Hf3Zr3CN5 (P2/m)

The starting structure is that of HfN (Fm-3m), with 1/2 of the Hf replaced by Zr and 1/6 of the N replaced by C in one ordered arrangement.

Quantum ESPRESSO relaxed the cell in PBEsol, with GBRV 1.5 ultrasoft PBEsol pseudopotentials, cutoffs of 50 Ry for the orbitals and 400 Ry for the density, and Gaussian smearing of 0.1 eV. A copy was also relaxed with the machine-learned potential PET-MAD-S 1.6.

Computing times, on virtual CPUs of a shared server
Method | k-points | One run
PBEsol (Quantum ESPRESSO) | 6×11×4 | 3 min on 8 CPUs
r2SCAN+rVV10 (VASP) | 6×11×4 | not given
PET-MAD-S 1.6 | n/a | under 1 s on 1 CPU
One run is the wall time to compute the 12-atom cell from scratch, at fixed geometry with those k-points, plus any analysis of its bands, orbitals and charges, which differs between methods.

The formation energy's elemental references include diamond-cubic C. The density of states is a broadened average over interpolated bands, and can be 20% or more from the value at the Fermi level itself.

The crystal is monoclinic, P2/m (No. 10), with a = 5.581 Å, b = 3.212 Å, c = 7.856 Å, β = 90.2°. Its sites are C 1h (1/2, 1/2, 1/2); N 1c (0, 0, 1/2), 2m (0.341, 0, 0.163), 2n (0.825, 1/2, 0.166); Zr 2n (0.167, 1/2, 0.332), 1a (0, 0, 0); Hf 2m (0.333, 0, 0.665), 1e (1/2, 1/2, 0).

Property | PBEsol | PET-MAD-S 1.6
Formation energy (eV/atom) | −1.829 | −1.846
Volume per atom (Å³) | 11.74 | 12.06
Bulk modulus (GPa) | n/a | 212
Density of states within 0.4 eV of E_F (states/eV per atom) | 0.29 | n/a

It has no band gap in PBEsol, and the states at the Fermi level are mainly Zr d and Hf d.

At 0 K, PET-MAD-S 1.6 finds no imaginary vibration in a supercell of 24 atoms.